Relaxed structures: TaMo7N8

In TaMo7N8, one N atom in 16 (site 5 of 6) was replaced by C, O or P. All runs used one cell of 32 atoms, in which the atoms and the lattice relaxed.

TaMo7N8 (Cm), relaxed in r2SCAN:
{"group": "Cm", "cell": {"a": 10.056, "b": 5.751, "c": 5.629, "beta": 90.06}, "sites": [["Mo", "2a", 0.0134, 0, 0.5078], ["Mo", "2a", 0.0144, 0.5, 0.5079], ["Mo", "2a", 0.4845, 0.5, 0.0081], ["Mo", "4b", 0.2372, 0.2629, 0.5099], ["Mo", "4b", 0.2605, 0.2346, 0.0105], ["N", "2a", 0.1645, 0, 0.7673], ["N", "2a", 0.1676, 0.5, 0.7772], ["N", "2a", 0.3327, 0.5, 0.2669], ["N", "2a", 0.3365, 0, 0.2816], ["N", "4b", 0.0833, 0.249, 0.2467], ["N", "4b", 0.4168, 0.2479, 0.7438], ["Ta", "2a", 0.4909, 0, 0.0073]]}

TaMo7N8 (Cm), relaxed in HSE06:
{"group": "Cm", "cell": {"a": 9.984, "b": 5.718, "c": 5.59, "beta": 90.05}, "sites": [["Mo", "2a", 0.0118, 0, 0.509], ["Mo", "2a", 0.0152, 0.5, 0.5083], ["Mo", "2a", 0.4863, 0.5, 0.0089], ["Mo", "4b", 0.2376, 0.2645, 0.5092], ["Mo", "4b", 0.2596, 0.2331, 0.01], ["N", "2a", 0.1644, 0, 0.7648], ["N", "2a", 0.168, 0.5, 0.7752], ["N", "2a", 0.3327, 0.5, 0.2642], ["N", "2a", 0.3365, 0, 0.2808], ["N", "4b", 0.0831, 0.2491, 0.2495], ["N", "4b", 0.4167, 0.2475, 0.7448], ["Ta", "2a", 0.491, 0, 0.0076]]}

TaMo7N8 (Cm), relaxed in HSEsol:
{"group": "Cm", "cell": {"a": 9.905, "b": 5.678, "c": 5.571, "beta": 90.04}, "sites": [["Mo", "2a", 0.0105, 0, 0.5091], ["Mo", "2a", 0.0146, 0.5, 0.5085], ["Mo", "2a", 0.4874, 0.5, 0.009], ["Mo", "4b", 0.2385, 0.2636, 0.5089], ["Mo", "4b", 0.2584, 0.2337, 0.0095], ["N", "2a", 0.1643, 0, 0.764], ["N", "2a", 0.1684, 0.5, 0.7741], ["N", "2a", 0.3325, 0.5, 0.2633], ["N", "2a", 0.3365, 0, 0.2796], ["N", "4b", 0.0832, 0.2486, 0.2507], ["N", "4b", 0.4166, 0.2474, 0.7461], ["Ta", "2a", 0.4925, 0, 0.0078]]}

C substituting for N (site 5 of 6) in TaMo7N8 (Cm), 1 in 16, relaxed in r2SCAN:
32
Lattice="0 -5.7483 0 -5.0264 2.8742 0.0018 0.0041 0 -11.2732" pbc="T T T"
Mo -4.864 -2.874 -11.227
Mo -2.611 -1.374 -11.214
Ta -4.943 0 -11.218
Mo -2.611 1.374 -11.214
N -0.829 -4.316 -9.879
N -0.829 -1.432 -9.879
N -3.328 -2.874 -9.752
N -3.379 0 -9.734
Mo -2.386 -4.279 -8.399
Mo -0.129 -2.874 -8.391
Mo -2.386 -1.469 -8.399
Mo -0.126 0 -8.411
N -4.187 -1.424 -7.072
N -4.187 1.424 -7.072
C -1.709 -2.874 -6.942
N -1.666 0 -6.93
Mo -4.882 -2.874 -5.593
Mo -2.595 -1.427 -5.588
Ta -4.969 0 -5.587
Mo -2.595 1.427 -5.588
N -0.831 -4.318 -4.241
N -0.831 -1.43 -4.241
N -3.337 -2.874 -4.103
N -3.372 0 -4.06
Mo -2.384 -4.286 -2.763
Mo -0.14 -2.874 -2.762
Mo -2.384 -1.462 -2.763
Mo -0.134 0 -2.772
N -4.191 -1.422 -1.442
N -4.191 1.422 -1.442
N -1.696 -2.874 -1.28
N -1.645 0 -1.284

C substituting for N (site 5 of 6) in TaMo7N8 (Cm), 1 in 16, relaxed in PBEsol:
32
Lattice="0 -5.6923 0 -4.9445 2.8461 0.0034 0.0076 0 -11.2998" pbc="T T T"
Mo -2.508 -1.411 -11.256
Mo -2.508 1.411 -11.256
Mo -4.858 -2.846 -11.238
Ta -4.912 0 -11.237
N -0.815 -4.273 -9.862
N -0.815 -1.419 -9.862
N -3.279 -2.846 -9.79
N -3.299 0 -9.818
Mo -2.401 -4.254 -8.427
Mo -0.064 -2.846 -8.406
Mo -2.401 -1.438 -8.427
Mo -0.061 0 -8.417
C -1.665 -2.846 -6.996
N -4.113 -1.415 -7.048
N -1.646 0 -6.975
N -4.113 1.415 -7.048
Mo -4.878 -2.846 -5.592
Mo -2.496 -1.433 -5.612
Ta -4.921 0 -5.588
Mo -2.496 1.433 -5.612
N -0.822 -4.276 -4.216
N -0.822 -1.416 -4.216
N -3.285 -2.846 -4.137
N -3.305 0 -4.114
Mo -2.399 -4.27 -2.779
Mo -0.086 -2.846 -2.763
Mo -2.399 -1.422 -2.779
Mo -0.067 0 -2.768
N -4.123 -1.413 -1.405
N -4.123 1.413 -1.405
N -1.664 -2.846 -1.33
N -1.632 0 -1.315

C substituting for N (site 5 of 6) in TaMo7N8 (Cm), 1 in 16, relaxed in HSEsol:
32
Lattice="0 -5.6802 0 -4.954 2.8401 0.0004 0.0011 0 -11.1477" pbc="T T T"
Mo -4.829 -2.84 -11.095
Mo -2.554 -1.337 -11.1
Ta -4.89 0 -11.093
Mo -2.554 1.337 -11.1
N -0.82 -4.27 -9.744
N -3.276 -2.84 -9.676
N -0.82 -1.41 -9.744
N -3.337 0 -9.632
Mo -2.371 -4.213 -8.312
Mo -0.134 -2.84 -8.298
Mo -2.371 -1.467 -8.312
Mo -0.084 0 -8.308
N -4.126 -1.405 -6.978
N -4.126 1.405 -6.978
C -1.695 -2.84 -6.871
N -1.638 0 -6.884
Mo -4.847 -2.84 -5.524
Mo -2.54 -1.377 -5.532
Ta -4.906 0 -5.525
Mo -2.54 1.377 -5.532
N -0.822 -4.267 -4.169
N -0.822 -1.413 -4.169
N -3.292 -2.84 -4.091
N -3.325 0 -4.017
Mo -2.364 -4.203 -2.737
Mo -0.138 -2.84 -2.731
Mo -2.364 -1.477 -2.737
Mo -0.106 0 -2.733
N -4.129 -1.403 -1.412
N -4.129 1.403 -1.412
N -1.673 -2.84 -1.27
N -1.623 0 -1.305

O substituting for N (site 5 of 6) in TaMo7N8 (Cm), 1 in 16, relaxed in r2SCAN:
32
Lattice="0 -5.738 0 -5.0183 2.869 -0.0064 -0.0148 0 -11.3162" pbc="T T T"
Mo -2.419 -4.213 -11.281
Ta -0.117 -2.869 -11.264
Mo -2.419 -1.525 -11.281
Mo -0.163 0 -11.259
N -3.377 -2.869 -9.898
N -3.366 0 -9.944
N -0.851 -4.297 -9.767
N -0.851 -1.441 -9.767
Mo -2.657 -1.323 -8.468
Mo -4.872 0 -8.464
Mo -2.657 1.323 -8.468
Mo -4.895 -2.869 -8.44
O -1.652 -2.869 -7.209
N -1.695 0 -7.071
N -4.194 -1.427 -6.962
N -4.194 1.427 -6.962
Mo -2.432 -4.238 -5.584
Ta -0.059 -2.869 -5.567
Mo -2.432 -1.5 -5.584
Mo -0.169 0 -5.612
N -3.336 0 -4.307
N -3.375 -2.869 -4.226
N -0.831 -4.292 -4.097
N -0.831 -1.446 -4.097
Mo -4.888 -2.869 -2.768
Mo -2.63 -1.367 -2.774
Mo -4.881 0 -2.767
Mo -2.63 1.367 -2.774
N -1.645 -2.869 -1.489
N -1.677 0 -1.402
N -4.181 -1.439 -1.294
N -4.181 1.439 -1.294

O substituting for N (site 5 of 6) in TaMo7N8 (Cm), 1 in 16, relaxed in PBEsol:
32
Lattice="0 -5.6931 0 -4.9269 2.8466 -0.0006 -0.0015 0 -11.3362" pbc="T T T"
Mo -2.433 -4.188 -11.283
Ta -0.045 -2.847 -11.289
Mo -2.433 -1.505 -11.283
Mo -0.04 0 -11.305
N -3.269 0 -9.927
N -0.815 -4.26 -9.834
N -3.299 -2.847 -9.83
N -0.815 -1.433 -9.834
Mo -2.519 -1.307 -8.471
Mo -4.787 0 -8.475
Mo -2.519 1.307 -8.471
Mo -4.927 2.847 -8.474
O -1.625 -2.847 -7.182
N -4.106 -1.423 -7.026
N -1.652 0 -7.011
N -4.106 1.423 -7.026
Mo -2.477 -4.249 -5.574
Ta -0.017 -2.847 -5.586
Mo -2.477 -1.444 -5.574
Mo -0.016 0 -5.646
N -3.281 0 -4.261
N -0.818 -4.265 -4.16
N -3.299 -2.847 -4.151
N -0.818 -1.428 -4.16
Mo -2.5 -1.353 -2.767
Mo -4.837 0 -2.77
Mo -0.013 0 -2.795
Mo -2.5 1.353 -2.767
N -1.625 -2.847 -1.448
N -4.102 -1.434 -1.35
N -1.657 0 -1.328
N -4.102 1.434 -1.35

O substituting for N (site 5 of 6) in TaMo7N8 (Cm), 1 in 16, relaxed in HSE06:
32
Lattice="0 -5.7028 0 -4.9802 2.8514 -0.007 -0.0161 0 -11.2461" pbc="T T T"
Mo -2.407 -4.182 -11.209
Ta -0.118 -2.851 -11.194
Mo -2.407 -1.521 -11.209
Mo -0.15 0 -11.192
N -3.34 0 -9.873
N -3.352 -2.851 -9.828
N -0.847 -4.27 -9.714
N -0.847 -1.432 -9.714
Mo -4.871 -2.851 -8.394
Mo -2.639 -1.308 -8.413
Mo -4.836 0 -8.412
Mo -2.639 1.308 -8.413
O -1.645 -2.851 -7.158
N -1.684 0 -7.016
N -4.165 -1.419 -6.934
N -4.165 1.419 -6.934
Mo -0.159 0 -5.579
Mo -2.412 -4.201 -5.549
Ta -0.056 -2.851 -5.531
Mo -2.412 -1.502 -5.549
N -3.304 0 -4.266
N -3.349 -2.851 -4.187
N -0.825 -4.261 -4.078
N -0.825 -1.442 -4.078
Mo -4.864 -2.851 -2.757
Mo -2.608 -1.352 -2.753
Mo -4.837 0 -2.751
Mo -2.608 1.352 -2.753
N -1.633 -2.851 -1.474
N -1.666 0 -1.383
N -4.151 -1.432 -1.303
N -4.151 1.432 -1.303

P substituting for N (site 5 of 6) in TaMo7N8 (Cm), 1 in 16, relaxed in r2SCAN:
32
Lattice="0 -5.819 0 -5.0756 2.9095 -0.0089 -0.0205 0 -11.3654" pbc="T T T"
Mo -2.641 -4.235 -11.329
Mo -4.96 -2.91 -11.337
Ta -0.065 -2.91 -11.326
Mo -2.641 -1.584 -11.329
N -3.417 0 -10.103
N -0.863 -4.362 -9.953
N -0.863 -1.457 -9.953
N -3.446 -2.91 -9.805
Mo -2.586 -1.277 -8.55
Mo -4.901 0 -8.519
Mo -0.17 0 -8.493
Mo -2.586 1.277 -8.55
P -1.72 -2.91 -7.105
N -4.231 -1.437 -7.108
N -4.231 1.437 -7.108
N -1.709 0 -6.964
Mo -4.911 -2.91 -5.639
Mo -2.665 -1.38 -5.562
Ta -4.939 0 -5.561
Mo -2.665 1.38 -5.562
N -0.828 -4.396 -4.247
N -0.828 -1.423 -4.247
N -3.359 -2.91 -4.1
N -3.429 0 -4.035
Mo -2.388 -4.447 -2.774
Mo -0.138 -2.91 -2.768
Mo -2.388 -1.372 -2.774
Mo -0.148 0 -2.778
N -1.716 -2.91 -1.383
N -4.235 -1.431 -1.427
N -4.235 1.431 -1.427
N -1.677 0 -1.245

P substituting for N (site 5 of 6) in TaMo7N8 (Cm), 1 in 16, relaxed in PBEsol:
32
Lattice="0 -5.7555 0 -4.9958 2.8777 -0.006 -0.0137 0 -11.3874" pbc="T T T"
Mo -2.56 -4.244 -11.363
Mo -4.933 -2.878 -11.352
Mo -2.56 -1.512 -11.363
Ta -0.042 -2.878 -11.342
N -3.349 0 -10.082
N -0.844 -4.322 -9.951
N -0.844 -1.433 -9.951
N -3.368 -2.878 -9.871
Mo -2.555 -1.298 -8.579
Mo -2.555 1.298 -8.579
Mo -4.851 0 -8.527
Mo -0.077 0 -8.499
P -1.705 -2.878 -7.11
N -4.161 -1.423 -7.096
N -4.161 1.423 -7.096
N -1.674 0 -7.022
Mo -4.907 -2.878 -5.647
Mo -2.566 -1.354 -5.573
Ta -4.899 0 -5.553
Mo -2.566 1.354 -5.573
N -0.82 -4.338 -4.225
N -0.82 -1.417 -4.225
N -3.319 -2.878 -4.142
N -3.361 0 -4.067
Mo -2.404 -4.349 -2.782
Mo -0.09 -2.878 -2.757
Mo -2.404 -1.406 -2.782
Mo -0.1 0 -2.786
N -1.681 -2.878 -1.378
N -4.168 -1.428 -1.414
N -4.168 1.428 -1.414
N -1.667 0 -1.302

P substituting for N (site 5 of 6) in TaMo7N8 (Cm), 1 in 16, relaxed in HSE06:
32
Lattice="0 -5.7832 0 -5.0475 2.8916 -0.0066 -0.0153 0 -11.2823" pbc="T T T"
Mo -2.614 -4.209 -11.245
Mo -4.931 -2.892 -11.249
Ta -0.071 -2.892 -11.24
Mo -2.614 -1.574 -11.245
N -3.394 0 -10.022
N -0.854 -4.333 -9.864
N -0.854 -1.451 -9.864
N -3.423 -2.892 -9.741
Mo -2.578 -1.264 -8.489
Mo -4.857 0 -8.453
Mo -2.578 1.264 -8.489
Mo -0.157 0 -8.426
P -1.708 -2.892 -7.058
N -4.194 -1.424 -7.058
N -4.194 1.424 -7.058
N -1.698 0 -6.926
Mo -4.9 -2.892 -5.603
Mo -2.642 -1.354 -5.521
Ta -4.91 0 -5.512
Mo -2.642 1.354 -5.521
N -0.823 -4.373 -4.203
N -0.823 -1.41 -4.203
N -3.333 -2.892 -4.09
N -3.411 0 -4.006
Mo -2.373 -4.422 -2.756
Mo -2.373 -1.361 -2.756
Mo -0.142 0 -2.752
Mo -0.138 -2.892 -2.745
N -1.716 -2.892 -1.379
N -4.211 -1.42 -1.411
N -4.211 1.42 -1.411
N -1.666 0 -1.245

P substituting for N (site 5 of 6) in TaMo7N8 (Cm), 1 in 16, relaxed in HSEsol:
32
Lattice="0 -5.7434 0 -5.0089 2.8717 -0.0066 -0.0153 0 -11.2401" pbc="T T T"
Mo -2.589 -4.193 -11.205
Mo -4.898 -2.872 -11.208
Ta -0.066 -2.872 -11.196
Mo -2.589 -1.55 -11.205
N -3.365 0 -9.977
N -0.847 -4.307 -9.826
N -0.847 -1.437 -9.826
N -3.392 -2.872 -9.71
Mo -2.562 -1.262 -8.459
Mo -2.562 1.262 -8.459
Mo -4.824 0 -8.419
Mo -0.142 0 -8.392
P -1.698 -2.872 -7.029
N -4.162 -1.415 -7.027
N -4.162 1.415 -7.027
N -1.684 0 -6.904
Mo -4.875 -2.872 -5.581
Mo -2.614 -1.343 -5.499
Ta -4.883 0 -5.488
Mo -2.614 1.343 -5.499
N -0.819 -4.342 -4.186
N -0.819 -1.401 -4.186
N -3.311 -2.872 -4.078
N -3.384 0 -3.994
Mo -2.361 -4.38 -2.745
Mo -0.136 -2.872 -2.733
Mo -2.361 -1.363 -2.745
Mo -0.134 0 -2.745
N -1.704 -2.872 -1.371
N -4.178 -1.411 -1.409
N -4.178 1.411 -1.409
N -1.654 0 -1.248
